Crystal record: Mo4NiPtAg2 (Pmm2)

Mo4NiPtAg2 was derived from Mo2PtAg (Pmm2; itself made from MoPt by substitution) by making a 1 + 1 superlattice of Pt and Ni (001) planes (on the ordered crystal's own axes).

How was it computed?
VASP relaxed the cell in PBE, with PBE PAW potentials (Ni, Mo_sv, Ag, Pt), a 450 eV cutoff, Gaussian smearing of 0.1 eV. A copy was also relaxed with the machine-learned potential MACE-MPA-0.

Computing times, on virtual CPUs of a shared server
Method | k-points | One run
PBE (VASP) | 13×8×4 | not given
TPSS (Quantum ESPRESSO) | 13×8×4 | 17 min on 16 CPUs
MACE-MPA-0 | n/a | under 1 s on 1 CPU
One run is the wall time to compute the 8-atom cell from scratch, at fixed geometry with those k-points, plus any analysis of its bands, orbitals and charges, which differs between methods.

A machine-learned potential finds that this structure, once disturbed, distorts and gains at least 12 meV per atom. The density of states is a broadened average over interpolated bands, and can be 20% or more from the value at the Fermi level itself. The properties listed below are for a state with no moment on Ni.

Where are the atoms?
The crystal is orthorhombic (Pmm2). Its primitive cell in POSCAR format:
Mo4NiPtAg2
1.0
2.7209 0 0
0 4.5083 0
0 0 10.0202
Mo Ag Ni Pt
4 2 1 1
Direct
0 0 0.4207
0 0 0.9359
0 0.5 0.0799
0 0.5 0.5747
0.5 0.5 0.3204
0.5 0.5 0.8272
0.5 0 0.1714
0.5 0 0.6698

What is known of its stability?
At 0 K, MACE-MPA-0 finds a vibration that is very soft or unstable. In PBE it is unstable against its elements.

What does the calculation predict?
Property | Method and value
Formation energy (eV/atom) | PBE gives 0.232, MACE-MPA-0 gives 0.231
Volume per atom (Å³) | PBE gives 15.36, MACE-MPA-0 gives 15.43
Density of states within 0.4 eV of E_F (states/eV per atom) | PBE gives 0.77

It has no band gap in PBE, and the states at the Fermi level are mainly Mo d.